Computed properties of LaGd2C (C2/c)

This crystal was built from Y3C (Immm) by replacing Y by Gd, then replacing 33.3% of the Gd by La in an ordered pattern.

The DFT code relaxed the cell in PBEsol, with the DFT code's soft PAW datasets, plane waves to 420 eV, Gaussian smearing of 0.1 eV. A copy was also relaxed with the machine-learned potential PET-OMat-S and r2SCAN.

Computing times, on virtual CPUs of a shared AMD EPYC server
Method | k-points | One run
PBEsol | 7×6×7 | 2.4 min on 2 CPUs
r2SCAN | 7×6×7 | 2.5 min on 2 CPUs
PET-OMat-S | n/a | under 1 s on 1 CPU
One run is the wall time to compute the 8-atom cell from scratch, at fixed geometry with those k-points, plus any analysis of its bands, orbitals and charges, which differs between methods.

The formation energy's elemental references include diamond-cubic C. PBEsol: Without U the 4f levels lie too near the Fermi level. r2SCAN: Without U the 4f levels lie too near the Fermi level. The density of states is a broadened average over interpolated bands, and can be 20% or more from the value at the Fermi level itself. Bulk LaGd2C was computed with parallel spins. At its relaxed geometry under PBEsol, the lower of two antiparallel starts ends within 15 meV per magnetic atom, so the true order is left open.

Property | PBEsol | PET-OMat-S | r2SCAN
Formation energy (eV/atom) | −0.092 | −0.105 | −0.180
Spin moment per atom (μB) | 3.83 | n/a | 4.10
Volume per atom (Å³) | 26.33 | 27.92 | 28.44
Bulk modulus (GPa) | 40 | 36 | n/a
Density of states within 0.4 eV of E_F (states/eV per atom) | 1.25 | n/a | 0.79
Shear modulus (GPa) | 23 | 19 | n/a

It has no band gap in PBEsol, and the states at the Fermi level are mainly Gd d and La d.

At 0 K, PBEsol finds no imaginary vibration at the zone centre, though r2SCAN finds almost no stiffness against one strain. Its PBEsol energy of mixing from Gd3C and La3C in the Immm structure is +19 meV/atom.

The crystal is monoclinic, C2/c (No. 15), with a = 6.167 Å, b = 11.671 Å, c = 6.168 Å, β = 108.4°. Its sites are C 4d (1/4, 3/4, 0); Gd 4e (0, 0.2453, 3/4), 4e (0, 0.1074, 1/4); La 4e (0, 0.4050, 1/4).